Relaxed structures: AlIn3O6

In AlIn3O6, every In atom was replaced by Sc, V, Ga or Y. Each began in the structure of AlIn3O6, and the atoms and the lattice relaxed within its symmetry.

AlV3O6 (R3), spin-polarized, relaxed in PBE (VASP):
{"group": "R3", "cell": {"a": 4.97, "c": 13.811}, "sites": [["Al", "3a", 0, 0, 0.3488], ["O", "9b", 0.0251, 0.3413, 0.4147], ["O", "9b", 0.0331, 0.6711, 0.9196], ["V", "3a", 0, 0, 0.1498], ["V", "3a", 0, 0, 0.6517], ["V", "3a", 0, 0, 0.8467]]}

Sc3AlO6 (R3), held on the lattice of AlIn3O6, relaxed in PBE (VASP):
{"group": "R3", "cell": {"a": 5.392, "c": 14.263}, "sites": [["Al", "3a", 0, 0, 0.6499], ["O", "9b", 0.0072, 0.3701, 0.9185], ["O", "9b", 0.0106, 0.7168, 0.7458], ["Sc", "3a", 0, 0, 0.1423], ["Sc", "3a", 0, 0, 0.3552], ["Sc", "3a", 0, 0, 0.8597]]}
